Relaxed structures: SrAgZnSi2

In SrAgZnSi2, one Zn atom in 5 was replaced by Li, Al or In. All runs used one cell of 25 atoms, in which the atoms and the lattice relaxed.

SrAgZnSi2 (I-4m2), relaxed in PBEsol:
{"group": "I-4m2", "cell": {"a": 4.268, "c": 10.41}, "sites": [["Ag", "2d", 0, 0.5, 0.75], ["Si", "4e", 0, 0, 0.3862], ["Sr", "2a", 0, 0, 0], ["Zn", "2c", 0, 0.5, 0.25]]}

SrAgZnSi2 (I-4m2), relaxed in r2SCAN+rVV10:
{"group": "I-4m2", "cell": {"a": 4.298, "c": 10.458}, "sites": [["Ag", "2d", 0, 0.5, 0.75], ["Si", "4e", 0, 0, 0.3869], ["Sr", "2a", 0, 0, 0], ["Zn", "2c", 0, 0.5, 0.25]]}

Li substituting for Zn in SrAgZnSi2 (I-4m2), 1 in 5, relaxed in r2SCAN:
{"group": "I-4", "cell": {"a": 9.685, "c": 10.485}, "sites": [["Ag", "2d", 0, 0.5, 0.75], ["Ag", "8g", 0.0965, 0.7938, 0.2485], ["Li", "2c", 0, 0.5, 0.25], ["Si", "4e", 0, 0, 0.1133], ["Si", "8g", 0.1026, 0.295, 0.3899], ["Si", "8g", 0.1032, 0.2978, 0.6151], ["Sr", "2b", 0, 0, 0.5], ["Sr", "8g", 0.0996, 0.3012, 0.9991], ["Zn", "8g", 0.098, 0.8008, 0.7486]]}

Li substituting for Zn in SrAgZnSi2 (I-4m2), 1 in 5, relaxed in PBEsol:
{"group": "I-4", "cell": {"a": 9.565, "c": 10.412}, "sites": [["Ag", "2d", 0, 0.5, 0.75], ["Ag", "8g", 0.0968, 0.7944, 0.2486], ["Li", "2c", 0, 0.5, 0.25], ["Si", "4e", 0, 0, 0.1141], ["Si", "8g", 0.1021, 0.2959, 0.3889], ["Si", "8g", 0.103, 0.2979, 0.6158], ["Sr", "2b", 0, 0, 0.5], ["Sr", "8g", 0.0997, 0.301, 0.9988], ["Zn", "8g", 0.0982, 0.8008, 0.7488]]}

Al substituting for Zn in SrAgZnSi2 (I-4m2), 1 in 5, relaxed in r2SCAN:
{"group": "I-4", "cell": {"a": 9.662, "c": 10.51}, "sites": [["Ag", "2d", 0, 0.5, 0.75], ["Ag", "8g", 0.0991, 0.7985, 0.2506], ["Al", "2c", 0, 0.5, 0.25], ["Si", "4e", 0, 0, 0.113], ["Si", "8g", 0.0991, 0.3001, 0.6144], ["Si", "8g", 0.0998, 0.3003, 0.3886], ["Sr", "2b", 0, 0, 0.5], ["Sr", "8g", 0.1006, 0.2984, 0.9967], ["Zn", "8g", 0.101, 0.801, 0.7511]]}

Al substituting for Zn in SrAgZnSi2 (I-4m2), 1 in 5, relaxed in PBEsol:
{"group": "I-4", "cell": {"a": 9.551, "c": 10.431}, "sites": [["Ag", "2d", 0, 0.5, 0.75], ["Ag", "8g", 0.0988, 0.7982, 0.2503], ["Al", "2c", 0, 0.5, 0.25], ["Si", "4e", 0, 0, 0.1137], ["Si", "8g", 0.0995, 0.2999, 0.6157], ["Si", "8g", 0.1005, 0.299, 0.3886], ["Sr", "2b", 0, 0, 0.5], ["Sr", "8g", 0.1003, 0.2988, 0.9969], ["Zn", "8g", 0.1008, 0.8011, 0.751]]}

In substituting for Zn in SrAgZnSi2 (I-4m2), 1 in 5, relaxed in r2SCAN:
{"group": "I-4", "cell": {"a": 9.726, "c": 10.553}, "sites": [["Ag", "2d", 0, 0.5, 0.75], ["Ag", "8g", 0.0999, 0.8026, 0.2502], ["In", "2c", 0, 0.5, 0.25], ["Si", "4e", 0, 0, 0.1123], ["Si", "8g", 0.1009, 0.3004, 0.6153], ["Si", "8g", 0.1043, 0.2916, 0.3913], ["Sr", "2b", 0, 0, 0.5], ["Sr", "8g", 0.0995, 0.2989, 0.9968], ["Zn", "8g", 0.0985, 0.8007, 0.7514]]}

In substituting for Zn in SrAgZnSi2 (I-4m2), 1 in 5, relaxed in PBEsol:
{"group": "I-4", "cell": {"a": 9.614, "c": 10.464}, "sites": [["Ag", "2d", 0, 0.5, 0.75], ["Ag", "8g", 0.0999, 0.8022, 0.25], ["In", "2c", 0, 0.5, 0.25], ["Si", "4e", 0, 0, 0.1131], ["Si", "8g", 0.1009, 0.3005, 0.6162], ["Si", "8g", 0.1048, 0.2904, 0.3906], ["Sr", "2b", 0, 0, 0.5], ["Sr", "8g", 0.0994, 0.2992, 0.9972], ["Zn", "8g", 0.098, 0.8006, 0.7517]]}

In substituting for Zn in SrAgZnSi2 (I-4m2), 1 in 5, relaxed in r2SCAN+rVV10:
{"group": "I-4", "cell": {"a": 9.68, "c": 10.518}, "sites": [["Ag", "2d", 0, 0.5, 0.75], ["Ag", "8g", 0.0998, 0.8024, 0.2501], ["In", "2c", 0, 0.5, 0.25], ["Si", "4e", 0, 0, 0.1124], ["Si", "8g", 0.1009, 0.3004, 0.6155], ["Si", "8g", 0.1044, 0.2913, 0.3912], ["Sr", "2b", 0, 0, 0.5], ["Sr", "8g", 0.0995, 0.299, 0.997], ["Zn", "8g", 0.0984, 0.8007, 0.7514]]}
